Computed properties of CoPd2PtTe6 (R-3)

CoPd2PtTe6 was built from CoPd3Se6 (R-3) by replacing 33.3% of the Pd by Pt in an ordered pattern, then replacing Se by Te.

The geometry is from r2SCAN (our DFT code, 500 eV cutoff) under symmetry constraints. Values from the hybrid HSE06 (our DFT code), PBEsol (our DFT code) and the machine-learned potential MACE-MPA-0 follow a separate relaxation.

Computing times, on virtual CPUs of a shared AMD EPYC server
Method | k-points | One run
r2SCAN (our DFT code) | 6×6×6 | 83 s on 1 CPU
r2SCAN (VASP) | 6×6×6 | not given
PBEsol (our DFT code) | 6×6×6 | 76 s on 1 CPU
MGGAC (VASP) | 6×6×6 | not given
r2SCAN (our DFT code, second run) | 6×6×6 | 72 s on 1 CPU
HISS (our DFT code) | 6×6×6 | 69 s on 12 CPUs
HSE06 (our DFT code) | 6×6×6 | 53 s on 12 CPUs
MACE-MPA-0 | n/a | under 1 s on 1 CPU
PBEsol+DMFT (w2dynamics) | 6×6×6 | not given
One run is the wall time to compute the 10-atom cell from scratch, at fixed geometry with those k-points, plus any analysis of its bands, orbitals and charges, which differs between methods. DMFT's k-points and times are for primitive cells, which can have fewer atoms, and one run covers its bands and all the iterations of its loop.

The properties listed below are for a state with no moment on Co. HSE06 tends to make a metal's bands too wide and its moments too large, so a GGA is often nearer to measurement. The density of states is a broadened average over interpolated bands, and can be 20% or more from the value at the Fermi level itself.

Trigonal, R-3 (No. 148, hexagonal axes), with a = 6.947 Å, c = 16.688 Å
Co 3a (0, 0, 0)
Te 18f (0.3510, 0.0215, 0.2515)
Pt 3b (0, 0, 1/2)
Pd 6c (0, 0, 0.3289)

Method | Formation energy (eV/atom) | Volume per atom (Å³) | Bulk modulus (GPa) | Density of states at E_F (states/eV per atom)
r2SCAN | −0.256 | 23.25 | n/a | 0.47
HSE06 | −0.319 | 22.86 | n/a | 0.34
PBEsol | −0.296 | 22.31 | n/a | 0.48
MACE-MPA-0 | −0.297 | 23.69 | 67 | n/a

It has no band gap in r2SCAN. It has none in HISS or HSE06 either. Dynamical mean-field theory (PBEsol+DMFT in w2dynamics; U = 7.3 eV and J = 0.88 eV on Co d; U = 5.1 eV and J = 0.7 eV on Pd d; a static U of 2 eV on Te p) describes the paramagnet at 600 K. Such results depend on U and J, and some true Mott insulators stay metals. The paramagnet is a Fermi liquid. It has a mass enhancement of 1.1 and no large unscreened d moment.

At 0 K, MACE-MPA-0 finds no imaginary vibration in a supercell of 80 atoms.